Orthorhombic Ir3Rh3Pt2Al8 from first principles

This crystal was built from Ru3PtAl4 (Pmmm) by replacing Ru by Rh, then replacing 50% of the Rh by Ir in an ordered pattern.

Method
Our DFT code relaxed the cell in r2SCAN, with our DFT code's soft PAW datasets, plane waves to 500 eV, Gaussian smearing of 0.1 eV. A copy was also relaxed with the hybrid HSE06 (our DFT code) and the machine-learned potential PET-OMat-S.

Computing times, on virtual CPUs of a shared AMD EPYC server
Method | k-points | One run
r2SCAN (our DFT code) | 6×6×6 | 2.5 min on 1 CPU
r2SCAN (VASP) | 6×6×6 | not given
MS-PBEl (VASP) | 6×6×6 | not given
r2SCAN+SOC (our DFT code) | 6×6×6 | 2.3 min on 4 CPUs
HSE06 (our DFT code) | 6×6×6 | 2.1 min on 8 CPUs
PET-OMat-S | n/a | under 1 s on 1 CPU
One run is the wall time to compute the 16-atom cell from scratch, at fixed geometry with those k-points, plus any analysis of its bands, orbitals and charges, which differs between methods.

HSE06 tends to make a metal's bands too wide and its moments too large, so a GGA is often nearer to measurement. The density of states is a broadened average over interpolated bands, and can be 20% or more from the value at the Fermi level itself.

Structure
The crystal is orthorhombic (Fmm2). Its primitive cell in POSCAR format:
Ir3Rh3Pt2Al8
1.0
-3.2374 4.1014 0
-3.2374 -4.1014 0
3.2374 0 8.1994
Al Rh Ir Pt
8 3 3 2
Direct
0.9999 0.4999 0.9996
0.4997 0.9997 0.9996
0.2502 0.7502 0.5005
0.7503 0.2503 0.5005
0.8717 0.8717 0.2435
0.3717 0.3717 0.2435
0.1282 0.1282 0.7563
0.6282 0.6282 0.7563
0.9998 0.0001 0.9999
0.5001 0.4998 0.9999
0.1238 0.6238 0.7476
0.3757 0.8757 0.2514
0.8766 0.3766 0.2531
0.6238 0.1238 0.7476
0.25 0.2504 0.5003
0.7504 0.75 0.5003

Properties
Formation energy (eV/atom): r2SCAN gives −1.059, HSE06 gives −1.200, PET-OMat-S gives −0.982
Volume per atom (Å³): r2SCAN gives 13.61, HSE06 gives 13.51, PET-OMat-S gives 13.91
Bulk modulus (GPa): PET-OMat-S gives 200
Density of states within 0.4 eV of E_F (states/eV per atom): r2SCAN gives 0.26, HSE06 gives 0.20

It has no band gap in r2SCAN. It has none in HSE06 either.

Stability
At 0 K, PBEsol in our DFT code finds no imaginary vibration at the zone centre.